Relaxed structures: Pb2SnSeTe2

One point defect at a time was put into Pb2SnSeTe2: Pb-on-Sn antisite (next to 1 Se and 5 Te); Sn-on-Te antisite (site 1 of 4); Te vacancy (site 2 of 4). The perfect cell has 24 atoms. Its lattice was held, and the atoms relaxed.

A neutral Pb-on-Sn antisite (next to 1 Se and 5 Te) in Pb2SnSeTe2 (P1), 24-atom cell, relaxed in PBEsol:
24
Lattice="-2.557 -4.4365 7.2379 2.5598 -4.445 -7.2422 8.9797 2.221 7.2503" pbc="T T T"
Pb 2.424 -4.455 -2.013
Pb 6.496 -2.238 -1.639
Te 3.716 -6.654 -0.079
Te 3.678 -2.209 -0.048
Te 0.022 -4.402 0.079
Te 0.027 -0.018 0.078
Pb 5.17 -4.439 1.675
Sn 8.974 -2.258 1.8
Pb 1.24 -6.664 1.944
Sn 1.231 -2.226 1.922
Se 10.179 -4.429 3.509
Te 6.411 -6.641 3.598
Te 6.427 -2.221 3.594
Te 2.685 -4.394 3.686
Te 2.688 -0.024 3.692
Pb -0.133 -4.445 5.223
Pb 7.733 -4.444 5.444
Pb 7.692 0.003 5.439
Pb 3.985 -2.234 5.627
Se 5.289 -4.436 7.338
Se 5.264 0.026 7.34
Pb 2.617 -4.443 8.923
Sn 6.408 -2.261 9.048
Se 7.568 -4.421 10.773

A neutral Sn-on-Te antisite (site 1 of 4) in Pb2SnSeTe2 (P1), 24-atom cell, relaxed in PBEsol:
24
Lattice="-2.557 -4.4365 7.2379 2.5598 -4.445 -7.2422 8.9797 2.221 7.2503" pbc="T T T"
Sn 2.603 -4.431 -7.092
Pb 2.44 -4.46 -2.028
Pb 6.461 -2.193 -1.666
Te 3.707 -6.684 -0.031
Te 3.667 -2.247 -0.02
Te 0.048 -4.441 0.132
Pb 5.164 -4.431 1.72
Sn 8.988 -2.19 1.679
Sn 1.152 -6.702 1.848
Sn 1.169 -2.151 1.837
Te 6.491 -2.24 3.615
Te 2.633 -4.412 3.678
Te 2.667 -0.011 3.679
Pb -0.215 -4.459 5.254
Pb 7.818 -4.511 5.47
Pb 3.929 -2.22 5.528
Pb 7.778 0.073 5.509
Se 5.28 -4.457 7.357
Se 5.275 0.034 7.358
Pb 2.656 -4.467 8.93
Sn 6.403 -2.194 9.047
Se 7.639 -4.428 10.754
Se 7.628 -0.036 10.769
Te 3.85 -2.223 10.867
